Relaxed structures: Sr2TiO4

Films of Sr2TiO4 with (001) faces were cut to different thicknesses. Each has the bulk's composition, and bare surfaces. The in-plane lattice was held at the bulk's, and all atoms relaxed.

The (001) surface of Sr2TiO4 (I4/mmm), 6.3 Å film, relaxed in PBEsol (VASP):
7
Lattice="3.8759 0 0 0 3.8759 0 0 0 16.9678" pbc="T T F"
O 1.938 1.938 6.519
Sr 0 0 6.681
O 1.938 0 8.484
O 0 1.938 8.484
Ti 1.938 1.938 8.484
Sr 0 0 10.287
O 1.938 1.938 10.449

The (001) surface of Sr2TiO4 (I4/mmm), 12.5 Å film, relaxed in PBEsol (VASP):
14
Lattice="3.8759 0 0 0 3.8759 0 0 0 23.2284" pbc="T T F"
O 1.938 1.938 6.511
Sr 0 0 6.691
O 1.938 0 8.465
O 0 1.938 8.465
Ti 1.938 1.938 8.453
Sr 0 0 10.313
O 1.938 1.938 10.464
O 0 0 12.765
Sr 1.938 1.938 12.915
Ti 0 0 14.775
O 1.938 0 14.764
O 0 1.938 14.764
Sr 1.938 1.938 16.537
O 0 0 16.717

The (001) surface of Sr2TiO4 (I4/mmm), 18.8 Å film, relaxed in PBEsol (VASP):
21
Lattice="3.8759 0 0 0 3.8759 0 0 0 29.4889" pbc="T T F"
O 1.938 1.938 6.508
Sr 0 0 6.687
O 1.938 0 8.461
O 0 1.938 8.461
Ti 1.938 1.938 8.45
Sr 0 0 10.308
O 1.938 1.938 10.461
O 0 0 12.759
Sr 1.938 1.938 12.923
Ti 0 0 14.744
O 1.938 0 14.744
O 0 1.938 14.744
Sr 1.938 1.938 16.566
O 0 0 16.729
O 1.938 1.938 19.028
Sr 0 0 19.181
O 1.938 0 21.028
O 0 1.938 21.028
Ti 1.938 1.938 21.038
Sr 0 0 22.802
O 1.938 1.938 22.981
